Relaxed structures: V6MoFe

One point defect at a time was put into V6MoFe: Fe vacancy; V-on-Mo antisite. The perfect cell has 32 atoms. Its lattice was held, and the atoms relaxed.

A neutral Fe vacancy in V6MoFe (Pm-3), 32-atom cell, relaxed in r2SCAN:
{"group": "Im-3", "cell": {"a": 9.451}, "sites": [["Fe", "6b", 0, 0, 0.5], ["Mo", "8c", 0.25, 0.25, 0.25], ["V", "24g", 0, 0.1216, 0.2573], ["V", "24g", 0, 0.3768, 0.252]]}

A neutral Fe vacancy in V6MoFe (Pm-3), 32-atom cell, relaxed in PBEsol:
{"group": "Im-3", "cell": {"a": 9.393}, "sites": [["Fe", "6b", 0, 0, 0.5], ["Mo", "8c", 0.25, 0.25, 0.25], ["V", "24g", 0, 0.1217, 0.2561], ["V", "24g", 0, 0.3771, 0.2518]]}

A neutral V-on-Mo antisite in V6MoFe (Pm-3), 32-atom cell, relaxed in r2SCAN:
{"group": "Im-3", "cell": {"a": 9.451}, "sites": [["Fe", "8c", 0.25, 0.25, 0.25], ["Mo", "6b", 0, 0, 0.5], ["V", "2a", 0, 0, 0], ["V", "24g", 0, 0.2468, 0.1286], ["V", "24g", 0, 0.2489, 0.3719]]}

A neutral V-on-Mo antisite in V6MoFe (Pm-3), 32-atom cell, relaxed in PBEsol:
{"group": "Im-3", "cell": {"a": 9.393}, "sites": [["Fe", "8c", 0.25, 0.25, 0.25], ["Mo", "6b", 0, 0, 0.5], ["V", "2a", 0, 0, 0], ["V", "24g", 0, 0.2469, 0.1285], ["V", "24g", 0, 0.2491, 0.3718]]}
